Relaxed structures: Ba2Mg6In

In Ba2Mg6In, one Ba atom in 8 was replaced by Sr or La. All runs used one cell of 36 atoms, in which the atoms and the lattice relaxed.

Ba2Mg6In (C2/m), relaxed in r2SCAN:
{"group": "C2/m", "cell": {"a": 10.781, "b": 6.943, "c": 7.358, "beta": 96.35}, "sites": [["Ba", "4i", 0.1589, 0.5, 0.8819], ["In", "2a", 0, 0, 0], ["Mg", "4i", 0.1313, 0, 0.6773], ["Mg", "8j", 0.1139, 0.2742, 0.3663]]}

Ba2Mg6In (C2/m), relaxed in PBEsol:
{"group": "C2/m", "cell": {"a": 10.771, "b": 6.85, "c": 7.215, "beta": 96.43}, "sites": [["Ba", "4i", 0.1599, 0.5, 0.8794], ["In", "2a", 0, 0, 0], ["Mg", "4i", 0.1369, 0, 0.6785], ["Mg", "8j", 0.1112, 0.272, 0.3599]]}

Ba2Mg6In (C2/m), relaxed in HISS:
{"group": "C2/m", "cell": {"a": 10.869, "b": 6.986, "c": 7.318, "beta": 96.46}, "sites": [["Ba", "4i", 0.1598, 0.5, 0.8783], ["In", "2a", 0, 0, 0], ["Mg", "4i", 0.1333, 0, 0.6775], ["Mg", "8j", 0.1125, 0.2748, 0.3635]]}

Ba2Mg6In (C2/m), relaxed in HSE06:
{"group": "C2/m", "cell": {"a": 10.88, "b": 6.989, "c": 7.298, "beta": 96.47}, "sites": [["Ba", "4i", 0.1602, 0.5, 0.8773], ["In", "2a", 0, 0, 0], ["Mg", "4i", 0.1339, 0, 0.6764], ["Mg", "8j", 0.1122, 0.2752, 0.363]]}

Sr substituting for Ba in Ba2Mg6In (C2/m), 1 in 8, relaxed in r2SCAN:
36
Lattice="0.8386 6.9138 -7.3014 0.8386 -6.9138 -7.3014 -10.7589 0 -0.0238" pbc="T T T"
In -9.031 0 -14.595
Sr -5.516 0 -13.762
Mg -0.023 0 -12.247
Mg -8.134 -1.821 -11.998
Mg -2.817 -1.558 -11.978
Mg -2.817 1.558 -11.978
Mg -8.134 1.821 -11.998
Mg -0.075 -1.929 -10.007
Mg -5.472 -1.544 -10.001
Mg -5.472 1.544 -10.001
Mg -0.075 1.929 -10.007
Mg -2.864 -3.449 -9.675
Mg -8.263 0 -9.662
Mg -2.864 3.449 -9.675
Ba -8.11 -3.454 -8.177
Ba -2.722 0 -8.184
Ba -8.11 3.454 -8.177
In -4.544 -3.504 -7.307
In 0.83 0 -7.293
In -4.544 3.504 -7.307
Ba -0.961 -3.45 -6.447
Ba -6.373 0 -6.431
Ba -0.961 3.45 -6.447
Mg -6.243 -3.481 -4.969
Mg -0.84 0 -4.952
Mg -6.243 3.481 -4.969
Mg -9.008 -1.942 -4.602
Mg -3.625 -1.565 -4.636
Mg -3.625 1.565 -4.636
Mg -9.008 1.942 -4.602
Mg -0.91 -1.864 -2.656
Mg -6.291 -1.576 -2.665
Mg -6.291 1.576 -2.665
Mg -0.91 1.864 -2.656
Mg -9.034 0 -2.354
Ba -3.555 0 -0.863

Sr substituting for Ba in Ba2Mg6In (C2/m), 1 in 8, relaxed in PBEsol:
36
Lattice="0.8324 6.8231 -7.1617 0.8324 -6.8231 -7.1617 -10.7531 0 -0.0318" pbc="T T T"
In -9.053 0 -14.337
Sr -5.538 0 -13.489
Mg -0.081 0 -12.024
Mg -8.164 -1.813 -11.802
Mg -2.846 -1.549 -11.79
Mg -2.846 1.549 -11.79
Mg -8.164 1.813 -11.802
Mg -0.056 -1.878 -9.761
Mg -5.45 -1.545 -9.762
Mg -5.45 1.545 -9.762
Mg -0.056 1.878 -9.761
Mg -2.806 -3.405 -9.484
Mg -8.199 0 -9.476
Mg -2.806 3.405 -9.484
Ba -2.711 0 -8.05
Ba -8.102 -3.411 -8.043
Ba -8.102 3.411 -8.043
In -4.549 -3.433 -7.176
In -4.549 3.433 -7.176
In 0.827 0 -7.149
Ba -0.981 -3.407 -6.304
Ba -6.378 0 -6.306
Ba -0.981 3.407 -6.304
Mg -6.3 -3.435 -4.891
Mg -0.916 0 -4.867
Mg -6.3 3.435 -4.891
Mg -9.029 -1.876 -4.581
Mg -3.655 -1.56 -4.598
Mg -3.655 1.56 -4.598
Mg -9.029 1.876 -4.581
Mg -0.886 -1.832 -2.564
Mg -6.268 -1.568 -2.585
Mg -6.268 1.568 -2.585
Mg -0.886 1.832 -2.564
Mg -8.975 0 -2.305
Ba -3.548 0 -0.871

Sr substituting for Ba in Ba2Mg6In (C2/m), 1 in 8, relaxed in HSE06:
36
Lattice="0.8439 6.9593 -7.2457 0.8439 -6.9593 -7.2457 -10.8479 0 -0.026" pbc="T T T"
In -9.123 0 -14.497
Sr -5.58 0 -13.643
Mg -0.045 0 -12.143
Mg -8.218 -1.851 -11.923
Mg -2.859 -1.561 -11.904
Mg -2.859 1.561 -11.904
Mg -8.218 1.851 -11.923
Mg -0.06 -1.951 -9.906
Mg -5.502 -1.548 -9.899
Mg -5.502 1.548 -9.899
Mg -0.06 1.951 -9.906
Mg -2.863 -3.475 -9.607
Mg -8.303 0 -9.595
Mg -2.863 3.475 -9.607
Ba -2.724 0 -8.159
Ba -8.163 -3.481 -8.147
Ba -8.163 3.481 -8.147
In -4.581 -3.511 -7.249
In 0.839 0 -7.235
In -4.581 3.511 -7.249
Ba -0.986 -3.475 -6.364
Ba -6.438 0 -6.356
Ba -0.986 3.475 -6.364
Mg -6.324 -3.508 -4.928
Mg -0.881 0 -4.91
Mg -6.324 3.508 -4.928
Mg -9.096 -1.954 -4.597
Mg -3.671 -1.567 -4.624
Mg -3.671 1.567 -4.624
Mg -9.096 1.954 -4.597
Mg -0.904 -1.88 -2.612
Mg -6.33 -1.578 -2.633
Mg -6.33 1.578 -2.633
Mg -0.904 1.88 -2.612
Mg -9.082 0 -2.35
Ba -3.582 0 -0.879

La substituting for Ba in Ba2Mg6In (C2/m), 1 in 8, relaxed in r2SCAN:
36
Lattice="0.8204 6.8871 -7.3161 0.8204 -6.8871 -7.3161 -10.6928 0 -0.0424" pbc="T T T"
In -8.909 0 -14.601
La -5.451 0 -13.884
Mg -0.031 0 -12.267
Mg -8.051 -1.746 -12.085
Mg -8.051 1.746 -12.085
Mg -2.857 -1.525 -12.003
Mg -2.857 1.525 -12.003
Mg -5.464 -1.51 -10.113
Mg -5.464 1.51 -10.113
Mg -0.109 -1.91 -10.026
Mg -0.109 1.91 -10.026
Mg -2.854 -3.423 -9.689
Mg -8.236 0 -9.704
Mg -2.854 3.423 -9.689
Ba -8.079 -3.423 -8.223
Ba -2.77 0 -8.165
Ba -8.079 3.423 -8.223
In -4.544 -3.626 -7.335
In 0.789 0 -7.325
In -4.544 3.626 -7.335
Ba -6.366 0 -6.453
Ba -0.977 -3.443 -6.438
Ba -0.977 3.443 -6.438
Mg -6.225 -3.474 -5.01
Mg -0.829 0 -4.952
Mg -6.225 3.474 -5.01
Mg -8.961 -1.964 -4.606
Mg -3.628 -1.546 -4.617
Mg -3.628 1.546 -4.617
Mg -8.961 1.964 -4.606
Mg -0.918 -1.846 -2.651
Mg -6.249 -1.568 -2.66
Mg -6.249 1.568 -2.66
Mg -0.918 1.846 -2.651
Mg -8.968 0 -2.368
Ba -3.511 0 -0.828

La substituting for Ba in Ba2Mg6In (C2/m), 1 in 8, relaxed in PBEsol:
36
Lattice="0.8209 6.7837 -7.1764 0.8209 -6.7837 -7.1764 -10.6972 0 -0.0414" pbc="T T T"
In -8.925 0 -14.341
La -5.475 0 -13.616
Mg -0.071 0 -12.043
Mg -8.072 -1.734 -11.872
Mg -8.072 1.734 -11.872
Mg -2.884 -1.514 -11.812
Mg -2.884 1.514 -11.812
Mg -0.077 -1.868 -9.784
Mg -5.442 -1.519 -9.845
Mg -5.442 1.519 -9.845
Mg -0.077 1.868 -9.784
Mg -2.791 -3.38 -9.5
Mg -8.185 0 -9.502
Mg -2.791 3.38 -9.5
Ba -8.073 -3.379 -8.076
Ba -8.073 3.379 -8.076
Ba -2.745 0 -8.034
In -4.549 -3.531 -7.206
In 0.797 0 -7.164
In -4.549 3.531 -7.206
Ba -0.99 -3.396 -6.297
Ba -6.371 0 -6.324
Ba -0.99 3.396 -6.297
Mg -6.279 -3.429 -4.927
Mg -0.917 0 -4.869
Mg -6.279 3.429 -4.927
Mg -8.992 -1.884 -4.582
Mg -3.662 -1.548 -4.597
Mg -3.662 1.548 -4.597
Mg -8.992 1.884 -4.582
Mg -6.232 -1.559 -2.582
Mg -6.232 1.559 -2.582
Mg -0.89 -1.796 -2.547
Mg -0.89 1.796 -2.547
Mg -8.904 0 -2.308
Ba -3.517 0 -0.823

La substituting for Ba in Ba2Mg6In (C2/m), 1 in 8, relaxed in HISS:
36
Lattice="0.8313 6.9171 -7.2967 0.8313 -6.9171 -7.2967 -10.7698 0 -0.0351" pbc="T T T"
In -8.956 0 -14.564
La -5.483 0 -13.846
Mg -0.012 0 -12.232
Mg -8.105 -1.764 -12.059
Mg -8.105 1.764 -12.059
Mg -2.875 -1.524 -11.976
Mg -2.875 1.524 -11.976
Mg -5.489 -1.514 -10.068
Mg -5.489 1.514 -10.068
Mg -0.1 -1.916 -9.972
Mg -0.1 1.916 -9.972
Mg -2.85 -3.441 -9.655
Mg -8.28 0 -9.667
Mg -2.85 3.441 -9.655
Ba -8.123 -3.436 -8.223
Ba -2.779 0 -8.151
Ba -8.123 3.436 -8.223
In -4.572 -3.651 -7.309
In 0.798 0 -7.295
In -4.572 3.651 -7.309
Ba -0.991 -3.456 -6.393
Ba -6.416 0 -6.413
Ba -0.991 3.456 -6.393
Mg -6.289 -3.493 -5
Mg -6.289 3.493 -5
Mg -0.856 0 -4.936
Mg -9.032 -1.962 -4.618
Mg -3.667 -1.552 -4.621
Mg -3.667 1.552 -4.621
Mg -9.032 1.962 -4.618
Mg -0.911 -1.856 -2.621
Mg -6.284 -1.574 -2.636
Mg -6.284 1.574 -2.636
Mg -0.911 1.856 -2.621
Mg -9.018 0 -2.364
Ba -3.522 0 -0.84

La substituting for Ba in Ba2Mg6In (C2/m), 1 in 8, relaxed in HSE06:
36
Lattice="0.8327 6.9236 -7.2659 0.8327 -6.9236 -7.2659 -10.7881 0 -0.0349" pbc="T T T"
In -8.968 0 -14.503
La -5.498 0 -13.781
Mg -0.02 0 -12.17
Mg -8.119 -1.772 -12.008
Mg -8.119 1.772 -12.008
Mg -2.887 -1.521 -11.932
Mg -2.887 1.521 -11.932
Mg -5.495 -1.514 -10.017
Mg -5.495 1.514 -10.017
Mg -0.096 -1.921 -9.922
Mg -0.096 1.921 -9.922
Mg -2.846 -3.444 -9.626
Mg -8.284 0 -9.632
Mg -2.846 3.444 -9.626
Ba -8.13 -3.44 -8.2
Ba -8.13 3.44 -8.2
Ba -2.776 0 -8.129
In -4.581 -3.65 -7.282
In 0.8 0 -7.26
In -4.581 3.65 -7.282
Ba -1 -3.461 -6.352
Ba -6.433 0 -6.373
Ba -1 3.461 -6.352
Mg -6.307 -3.497 -4.97
Mg -6.307 3.497 -4.97
Mg -0.873 0 -4.904
Mg -9.051 -1.963 -4.607
Mg -3.68 -1.55 -4.61
Mg -3.68 1.55 -4.61
Mg -9.051 1.963 -4.607
Mg -0.908 -1.864 -2.605
Mg -6.291 -1.571 -2.622
Mg -6.291 1.571 -2.622
Mg -0.908 1.864 -2.605
Mg -9.02 0 -2.363
Ba -3.524 0 -0.845
